Magnetic moments of Ag6Ti2MnF18 (P-3m1)

The starting structure is that of Na2TiF6 (P-3m1), with the Ti on one of its sites replaced by Mn, and Na replaced by Ag.

VASP relaxed the atoms and the lattice in PBE+U, with PBE PAW potentials (F, Ti_pv, Mn_pv, Ag), a 520 eV cutoff, Gaussian smearing of 0.05 eV, U = 3.9 eV on Mn d and 3×3×5 k-points along the computed cell's own vectors. r2SCAN was run once at that geometry, with no U, from the same starting spins. The spins are collinear and spin–orbit coupling is left out, so no moment has an orbital part. An atom's moment is the part within a sphere round it, so the atoms' moments needn't add up to the cell's. In a test, such moments on V to Ni lay typically 0.2 to 0.4 μB from measured ordered moments.

Computing times, on virtual CPUs of a shared server
Method | k-points | Work | Runs | Total CPU time
PBE+U (VASP) | 3×3×5 | 1 cell of 27 atoms, relaxed | 2 | 2 h
r2SCAN (VASP) | 3×3×5 | 1 cell of 27 atoms, fixed geometry | 1 | 2.9 h
A total includes any relaxation, mostly from another method's geometry, and further runs for band edges, spin states, other properties or references, whose cells and meshes can differ.

The PBE+U formation energy is against the pure elements, each relaxed by the same method but with no U on Mn. It includes the fitted corrections of Wang et al. (2021) that the Materials Project uses: −0.462 eV for each F and −1.668 eV for each Mn. In a test on known compounds, such values lay typically 0.05 eV per atom from measured enthalpies, and over 0.18 in one case of ten. It doesn't show whether the crystal is stable against other compounds.

The crystal is trigonal (P-3m1). Its 27-atom cell in extended XYZ format, in Å:
27
Lattice="9.966 0 0 -4.983 8.6308 0 0 0 5.0072" pbc="T T T"
F 3.632 3.657 3.452
F 4.983 1.317 3.452
F 6.334 3.657 3.452
F -1.351 4.974 1.555
F 0 7.314 1.555
F 1.351 4.974 1.555
F 6.325 2.102 1.265
F 4.983 4.427 1.265
F 3.641 2.102 1.265
F -3.638 7.854 1.017
F 0 1.553 1.017
F 3.638 7.854 1.017
F 1.345 0.776 3.991
F 4.983 7.078 3.991
F 8.621 0.776 3.991
F -1.342 6.529 3.742
F 0 4.204 3.742
F 1.342 6.529 3.742
Ti 4.983 2.877 2.389
Ti 0 5.754 2.618
Mn 0 0 0
Ag 1.751 3.033 0
Ag -3.232 5.598 0
Ag 6.464 0 0
Ag 3.232 5.598 0
Ag -1.751 3.033 0
Ag 3.502 0 0

Spin moments in μB, in the same order of atoms:
PBE+U: 0.00 0.00 0.00 0.00 0.00 0.00 0.00 0.00 0.00 −0.02 −0.02 −0.02 −0.02 −0.02 −0.02 0.00 0.00 0.00 0.00 0.00 3.05 0.00 0.00 0.00 0.00 0.00 0.00
r2SCAN: 0.00 0.00 0.00 0.00 0.00 0.00 0.00 0.00 0.00 0.01 0.01 0.01 0.01 0.01 0.01 0.00 0.00 0.00 0.00 0.00 2.86 0.00 0.00 0.00 0.00 0.00 0.00

Property | Method and value
Net spin moment of the 27-atom cell | PBE+U gives 3.00 μB, r2SCAN gives 3.00 μB
Formation energy | PBE+U gives −2.433 eV/atom
Volume | PBE+U gives 15.95 Å³ per atom

In PBE+U the state given has parallel spins, and a gap at the computed k-points. Its spins started with sizes of 0.6 μB on Ti and 5 μB on Mn. The crystal was relaxed from a start with parallel spins. No other order was tried, so the true one is left open. The relaxation kept the symmetry of the atoms and their starting spins. Any distortions of under 0.02 Å were then averaged out.